Trigonal Pt3CuAl3 from first principles

This crystal was modelled from Ni3CuAl3 (R3m; itself made from Al by substitution) by replacing Ni by Pt.

VASP relaxed the cell in r2SCAN, with PBE PAW potentials (Al, Cu, Pt), a 500 eV cutoff, Gaussian smearing of 0.1 eV. A copy was also relaxed with the machine-learned potential SevenNet-0.

Computing times, on virtual CPUs of a shared AMD EPYC server
Method | k-points | One run
r2SCAN (VASP) | 15×15×15 | 7.6 min on 16 CPUs
OFR2 (VASP) | 15×15×15 | 3.1 min on 8 CPUs
SevenNet-0 | n/a | under 1 s on 1 CPU
One run is the wall time to compute the 7-atom cell from scratch, at fixed geometry with those k-points, plus any analysis of its bands, orbitals and charges, which differs between methods.

The density of states is a broadened average over interpolated bands, and can be 20% or more from the value at the Fermi level itself.

data_Pt3CuAl3
_symmetry_space_group_name_H-M 'R3m'
_symmetry_Int_Tables_number 160
_cell_length_a 2.824
_cell_length_b 2.824
_cell_length_c 44.592
_cell_angle_alpha 90
_cell_angle_beta 90
_cell_angle_gamma 120
loop_
_atom_site_label
_atom_site_fract_x
_atom_site_fract_y
_atom_site_fract_z
Al1 0 0 0.7108
Al2 0 0 0.428
Al3 0 0 0.2883
Pt1 0 0 0.1376
Pt2 0 0 0.8577
Pt3 0 0 0.5779
Cu1 0 0 0.9997

Method | Formation energy (eV/atom) | Volume per atom (Å³) | Bulk modulus (GPa) | Density of states at E_F (states/eV per atom)
r2SCAN | −0.344 | 14.66 | n/a | 0.42
SevenNet-0 | −0.359 | 15.31 | 175 | n/a

It has no band gap in r2SCAN, and the states at the Fermi level are mainly Pt d.

At 0 K, SevenNet-0 finds it unstable, with imaginary vibration in a supercell of 28 atoms (down to 30i cm⁻¹).